Relaxed structures: BaS2O6

In BaS2O6, a fraction x of the S atoms was replaced by Se. Every composition used one cell of 9 atoms with 2 of these sites, and the atoms and the lattice relaxed.

BaS2O6 (R3), relaxed in optPBE-vdW (VASP):
{"group": "R3", "cell": {"a": 6.18, "c": 15.894}, "sites": [["Ba", "3a", 0, 0, 0.993], ["O", "9b", 0.0077, 0.2354, 0.5764], ["O", "9b", 0.0682, 0.8107, 0.7586], ["S", "3a", 0, 0, 0.5979], ["S", "3a", 0, 0, 0.7355]]}

BaS2O6 (R3), relaxed in r2SCAN+D3(BJ) (VASP):
{"group": "R3", "cell": {"a": 6.174, "c": 15.439}, "sites": [["Ba", "3a", 0, 0, 0.0077], ["O", "9b", 0.1114, 0.4315, 0.091], ["O", "9b", 0.1503, 0.7395, 0.9072], ["S", "3a", 0, 0, 0.264], ["S", "3a", 0, 0, 0.4023]]}

BaS2O6 (R3), relaxed in LDA (SIESTA):
{"group": "R3", "cell": {"a": 5.965, "c": 14.479}, "sites": [["Ba", "3a", 0, 0, 0.9832], ["O", "9b", 0.0649, 0.591, 0.433], ["O", "9b", 0.1094, 0.4117, 0.2382], ["S", "3a", 0, 0, 0.5943], ["S", "3a", 0, 0, 0.7402]]}

BaSeSO6 (R3), relaxed in optPBE-vdW (VASP):
{"group": "R3", "cell": {"a": 6.349, "c": 16.861}, "sites": [["Ba", "3a", 0, 0, 0.0006], ["O", "9b", 0.1344, 0.7545, 0.9055], ["O", "9b", 0.1377, 0.419, 0.0925], ["S", "3a", 0, 0, 0.4083], ["Se", "3a", 0, 0, 0.2658]]}

BaSeSO6 (R3), relaxed in r2SCAN+D3(BJ) (VASP):
{"group": "R3", "cell": {"a": 6.36, "c": 16.607}, "sites": [["Ba", "3a", 0, 0, 0.999], ["O", "9b", 0.0489, 0.5638, 0.4271], ["O", "9b", 0.072, 0.2498, 0.5748], ["S", "3a", 0, 0, 0.5929], ["Se", "3a", 0, 0, 0.7338]]}

BaSeSO6 (R3), relaxed in HSE06+D3(BJ) (our DFT code):
{"group": "R3", "cell": {"a": 6.338, "c": 16.714}, "sites": [["Ba", "3a", 0, 0, 0.9996], ["O", "9b", 0.1497, 0.7645, 0.9082], ["O", "9b", 0.1542, 0.4171, 0.0904], ["S", "3a", 0, 0, 0.4057], ["Se", "3a", 0, 0, 0.2676]]}

BaSeSO6 (R3), relaxed in optB88-vdW (CP2K):
{"group": "R3", "cell": {"a": 6.352, "c": 15.948}, "sites": [["Ba", "3a", 0, 0, 0.995], ["O", "9b", 0.0154, 0.236, 0.5703], ["O", "9b", 0.0473, 0.5875, 0.4333], ["S", "3a", 0, 0, 0.588], ["Se", "3a", 0, 0, 0.7375]]}

BaSeSO6 (R3), relaxed in LDA (SIESTA):
{"group": "R3", "cell": {"a": 6.275, "c": 15.883}, "sites": [["Ba", "3a", 0, 0, 0.9984], ["O", "9b", 0.0369, 0.5532, 0.433], ["O", "9b", 0.0749, 0.4866, 0.2365], ["S", "3a", 0, 0, 0.5877], ["Se", "3a", 0, 0, 0.7367]]}

BaSe2O6 (R3), relaxed in optPBE-vdW (VASP):
{"group": "R3", "cell": {"a": 6.439, "c": 17.998}, "sites": [["Ba", "3a", 0, 0, 0.9998], ["O", "9b", 0.1369, 0.3815, 0.0933], ["O", "9b", 0.1461, 0.7667, 0.9071], ["Se", "3a", 0, 0, 0.2619], ["Se", "3a", 0, 0, 0.4056]]}

BaSe2O6 (R3), relaxed in HSE06+D3(BJ) (our DFT code):
{"group": "R3", "cell": {"a": 6.43, "c": 17.711}, "sites": [["Ba", "3a", 0, 0, 0.0006], ["O", "9b", 0.0509, 0.5443, 0.4238], ["O", "9b", 0.0513, 0.5026, 0.2422], ["Se", "3a", 0, 0, 0.5966], ["Se", "3a", 0, 0, 0.7359]]}

BaSe2O6 (R3), relaxed in LDA (SIESTA):
{"group": "R3", "cell": {"a": 6.337, "c": 17.114}, "sites": [["Ba", "3a", 0, 0, 0.0005], ["O", "9b", 0.0362, 0.5449, 0.4303], ["O", "9b", 0.0373, 0.4811, 0.2359], ["Se", "3a", 0, 0, 0.5911], ["Se", "3a", 0, 0, 0.7413]]}
